Relaxed structures: Zr3Ni4Bi2Sb2

In Zr3Ni4Bi2Sb2, one Zr atom in 9 (site 2 of 2) was replaced by Lu or Ta. All runs used one cell of 33 atoms, in which the atoms and the lattice relaxed.

Zr3Ni4Bi2Sb2 (started in Fmm2), relaxed in HSE06:
{"group": "I-42m", "cell": {"a": 6.095, "c": 12.161}, "sites": [["Bi", "4c", 0, 0.5, 0], ["Ni", "8i", 0.2395, 0.2395, 0.3672], ["Sb", "4e", 0, 0, 0.2394], ["Zr", "2b", 0, 0, 0.5], ["Zr", "4d", 0, 0.5, 0.25]]}

Lu substituting for Zr (site 2 of 2) in Zr3Ni4Bi2Sb2 (Fmm2), 1 in 9, relaxed in r2SCAN:
33
Lattice="3.0588 3.0583 -6.1389 -3.0588 -3.0583 -6.1389 -6.1346 12.2501 0" pbc="T T T"
Bi -3.057 6.1 -12.265
Ni -4.721 10.762 -10.678
Ni -1.462 1.467 -10.635
Sb -3.074 9.178 -9.354
Sb -3.064 3.064 -9.341
Zr -0.004 3.066 -9.201
Zr -3.069 6.124 -9.202
Zr -6.132 9.189 -9.22
Sb -0.003 0.004 -9.075
Ni -1.606 -1.596 -7.776
Ni -1.615 4.523 -7.769
Ni -4.523 7.724 -7.776
Ni 1.563 1.655 -7.748
Bi -6.132 9.189 -6.16
Bi -3.073 12.247 -6.171
Bi -3.056 0.004 -6.133
Zr -3.064 3.064 -6.135
Bi -0.014 3.086 -6.126
Zr 3.048 3.062 -6.14
Bi -3.073 6.124 -6.133
Zr -3.06 9.182 -6.14
Ni -1.61 1.616 -4.497
Ni -4.519 4.512 -4.497
Ni -1.608 7.719 -4.496
Ni -4.484 10.674 -4.539
Sb 0.004 0.008 -3.215
Zr -0.001 3.063 -3.063
Zr -3.067 6.12 -3.062
Lu -6.132 9.189 -3.081
Sb -3.064 3.064 -2.92
Sb -3.067 9.182 -2.936
Ni -1.455 4.663 -1.63
Ni -4.633 7.531 -1.609

Lu substituting for Zr (site 2 of 2) in Zr3Ni4Bi2Sb2 (Fmm2), 1 in 9, relaxed in PBEsol:
33
Lattice="3.0357 3.0351 -6.0985 -3.0357 -3.0351 -6.0985 -6.0887 12.1575 0" pbc="T T T"
Bi -3.034 6.053 -12.185
Ni -1.45 1.457 -10.569
Ni -4.683 10.684 -10.607
Sb -3.041 3.041 -9.287
Sb -3.051 9.109 -9.301
Zr -6.086 9.12 -9.158
Zr -0.004 3.043 -9.141
Zr -3.046 6.077 -9.142
Sb -0.004 0.004 -9.007
Ni -1.595 -1.586 -7.722
Ni 1.554 1.639 -7.696
Ni -1.603 4.488 -7.715
Ni -4.488 7.667 -7.722
Bi -3.034 0.005 -6.093
Zr -3.041 3.041 -6.094
Zr 3.025 3.041 -6.099
Bi -0.013 3.063 -6.086
Bi -3.049 6.077 -6.093
Bi -6.086 9.12 -6.119
Zr -3.036 9.111 -6.099
Bi -3.05 12.155 -6.129
Ni -1.599 1.605 -4.47
Ni -4.484 4.477 -4.47
Ni -1.597 7.66 -4.47
Ni -4.453 10.59 -4.509
Sb 0.003 0.008 -3.202
Lu -6.086 9.12 -3.06
Zr -0.001 3.04 -3.043
Zr -3.044 6.074 -3.043
Sb -3.041 3.041 -2.892
Sb -3.043 9.113 -2.908
Ni -1.444 4.628 -1.617
Ni -4.601 7.477 -1.597

Lu substituting for Zr (site 2 of 2) in Zr3Ni4Bi2Sb2 (Fmm2), 1 in 9, relaxed in HSE06:
33
Lattice="3.0474 3.0477 -6.1269 -3.0474 -3.0477 -6.1269 -6.103 12.1989 0" pbc="T T T"
Bi -3.039 6.068 -12.237
Ni -4.697 10.713 -10.661
Ni -1.465 1.475 -10.623
Sb -3.05 3.05 -9.305
Sb -3.058 9.13 -9.321
Zr 0.001 3.054 -9.184
Zr -3.052 6.095 -9.185
Zr -6.102 9.15 -9.201
Sb -0.011 0.008 -9.069
Ni -1.595 -1.58 -7.755
Ni -4.505 7.681 -7.755
Ni 1.549 1.65 -7.726
Ni -1.597 4.513 -7.749
Bi -6.102 9.15 -6.159
Bi -3.054 12.198 -6.153
Bi -3.044 0.005 -6.12
Zr -3.05 3.05 -6.122
Bi -0.014 3.081 -6.11
Zr 3.033 3.057 -6.129
Bi -3.056 6.096 -6.12
Zr -3.039 9.14 -6.129
Ni -1.595 1.605 -4.498
Ni -4.506 4.496 -4.498
Ni -1.588 7.674 -4.496
Ni -4.459 10.635 -4.534
Sb 0.005 0.018 -3.194
Zr -0.001 3.053 -3.058
Zr -3.054 6.094 -3.057
Lu -6.102 9.15 -3.076
Sb -3.05 3.05 -2.931
Sb -3.042 9.141 -2.942
Ni -1.456 4.636 -1.622
Ni -4.602 7.499 -1.599

Ta substituting for Zr (site 2 of 2) in Zr3Ni4Bi2Sb2 (Fmm2), 1 in 9, relaxed in r2SCAN:
33
Lattice="3.0524 3.0521 -6.089 -3.0524 -3.0521 -6.089 -6.1059 12.2095 0" pbc="T T T"
Ni -1.447 1.441 -10.562
Ni -4.603 10.8 -10.511
Sb -3.053 3.052 -9.295
Sb -3.051 9.171 -9.282
Zr 0.002 3.048 -9.142
Zr -3.054 6.108 -9.137
Zr -6.106 9.157 -9.119
Sb -6.093 12.205 -8.97
Ni -1.594 4.498 -7.719
Ni -4.51 7.712 -7.705
Ni -7.701 10.603 -7.705
Ni -4.453 13.747 -7.742
Zr -3.047 -3.047 -6.084
Bi -3.062 0.002 -6.097
Bi 0.012 3.024 -6.105
Zr -3.053 3.052 -6.094
Bi -3.044 6.103 -6.097
Bi -6.106 9.157 -6.069
Zr -3.058 9.152 -6.084
Bi -3.053 12.209 -6.074
Ni -1.595 1.591 -4.474
Ni -4.51 4.514 -4.474
Ni -1.606 7.716 -4.473
Ni -4.557 10.567 -4.422
Sb -6.108 12.196 -3.193
Zr -3.055 6.109 -3.053
Zr 0 3.049 -3.048
Ta -6.106 9.157 -3.038
Sb -3.053 3.052 -2.897
Sb -3.066 9.161 -2.881
Ni -4.706 7.62 -1.653
Ni -1.46 4.659 -1.63
Bi -3.065 6.133 -0.016

Ta substituting for Zr (site 2 of 2) in Zr3Ni4Bi2Sb2 (Fmm2), 1 in 9, relaxed in PBEsol:
33
Lattice="3.0309 3.0307 -6.0469 -3.0309 -3.0307 -6.0469 -6.0629 12.1237 0" pbc="T T T"
Ni -1.438 1.432 -10.492
Ni -4.576 10.72 -10.445
Sb -3.031 3.031 -9.237
Sb -3.03 9.104 -9.226
Zr 0.002 3.026 -9.077
Zr -3.031 6.065 -9.074
Zr -6.063 9.093 -9.058
Sb -6.053 12.12 -8.901
Ni -1.582 4.467 -7.662
Ni -4.425 13.656 -7.684
Ni -4.479 7.656 -7.649
Ni -7.647 10.53 -7.649
Bi -3.041 0.002 -6.054
Zr -3.031 3.031 -6.051
Bi 0.011 3.003 -6.062
Bi -3.022 6.06 -6.054
Zr -3.027 -3.026 -6.043
Bi -6.063 9.093 -6.03
Zr -3.035 9.088 -6.043
Bi -3.032 12.124 -6.031
Ni -1.584 1.58 -4.446
Ni -4.478 4.482 -4.446
Ni -1.593 7.661 -4.445
Ni -4.518 10.496 -4.398
Sb -6.065 12.113 -3.179
Zr 0 3.028 -3.027
Zr -3.033 6.066 -3.03
Ta -6.063 9.093 -3.019
Sb -3.031 3.031 -2.868
Sb -3.042 9.096 -2.854
Ni -1.45 4.626 -1.615
Ni -4.67 7.56 -1.637
Bi -3.042 6.09 -0.015

Ta substituting for Zr (site 2 of 2) in Zr3Ni4Bi2Sb2 (Fmm2), 1 in 9, relaxed in HSE06:
33
Lattice="3.0391 3.0389 -6.0689 -3.0391 -3.0389 -6.0689 -6.0762 12.1536 0" pbc="T T T"
Ni -1.45 1.443 -10.534
Ni -4.575 10.736 -10.489
Sb -3.038 3.038 -9.251
Sb -3.036 9.131 -9.242
Zr 0.003 3.034 -9.112
Zr -3.039 6.082 -9.107
Zr -6.076 9.115 -9.086
Sb -6.061 12.148 -8.956
Ni -1.576 4.487 -7.686
Ni -4.498 7.666 -7.668
Ni -7.655 10.564 -7.668
Ni -4.442 13.678 -7.704
Zr -3.034 -3.033 -6.065
Bi -3.051 0.002 -6.075
Zr -3.038 3.038 -6.075
Bi 0.012 3.011 -6.084
Bi -3.026 6.075 -6.075
Zr -3.042 9.109 -6.065
Bi -6.076 9.115 -6.044
Bi -3.037 12.154 -6.049
Ni -1.578 1.573 -4.469
Ni -4.499 4.503 -4.469
Ni -1.587 7.673 -4.465
Ni -4.539 10.533 -4.42
Sb -6.077 12.138 -3.173
Zr 0.002 3.033 -3.038
Zr -3.041 6.081 -3.043
Ta -6.076 9.115 -3.03
Sb -3.038 3.038 -2.903
Sb -3.053 9.121 -2.888
Ni -1.461 4.628 -1.617
Ni -4.672 7.591 -1.636
Bi -3.05 6.104 -0.015
